Sr2Pd2Ag (C2/c)

Sr2Pd2Ag was modelled from Sr2Pd2Ag (Immm) by relaxing it anew from a structure of space group C2/c.

Structure relaxed by PBEsol in a DFT program. Relaxed separately: the hybrid HSE06, the machine-learned potential PET-OMAD-S and r2SCAN.

Computing times, on virtual CPUs of a shared Intel Xeon server
Method | k-points | One run
PBEsol | 6×6×4 | 2.3 min on 1 CPU
r2SCAN | 6×6×4 | 95 s on 1 CPU
HSE06 | 6×6×4 | 97 s on 8 CPUs
HISS | 6×6×4 | 2.5 min on 8 CPUs
PET-OMAD-S | n/a | under 1 s on 1 CPU
One run is the wall time to compute the 10-atom cell from scratch, at fixed geometry with those k-points, plus any analysis of its bands, orbitals and charges, which differs between methods.

HSE06 tends to make a metal's bands too wide and its moments too large, so a GGA is often nearer to measurement. The density of states is a broadened average over interpolated bands, and can be 20% or more from the value at the Fermi level itself.

Property | PBEsol | HSE06 | PET-OMAD-S | r2SCAN
Formation energy (eV/atom) | −0.499 | −0.609 | −0.492 | −0.548
Volume per atom (Å³) | 23.53 | 24.95 | 23.51 | 24.39
Bulk modulus (GPa) | 58 | n/a | 56 | 55
Density of states at E_F (states/eV per atom) | 0.33 | 0.27 | n/a | 0.31
Shear modulus (GPa) | 23 | n/a | 23 | 21
Debye temperature from elasticity (K) | 210 | n/a | 210 | 203
Highest phonon at Γ (cm⁻¹) | 172 | 155 | 173 | 162

It has no band gap in PBEsol. It has none in HSE06 or HISS either.

At 0 K, PBEsol finds no imaginary vibration at the zone centre. In PBEsol another structure, of space group Immm, lies 11 meV/atom lower.

data_Sr2Pd2Ag
_symmetry_space_group_name_H-M 'C2/c'
_symmetry_Int_Tables_number 15
_cell_length_a 9.998
_cell_length_b 5.771
_cell_length_c 8.426
_cell_angle_alpha 90
_cell_angle_beta 104.52
_cell_angle_gamma 90
loop_
_atom_site_label
_atom_site_fract_x
_atom_site_fract_y
_atom_site_fract_z
Sr1 0.1497 0.1433 0.151
Pd1 0.132 0.6342 0.0024
Ag1 0 0.6524 0.25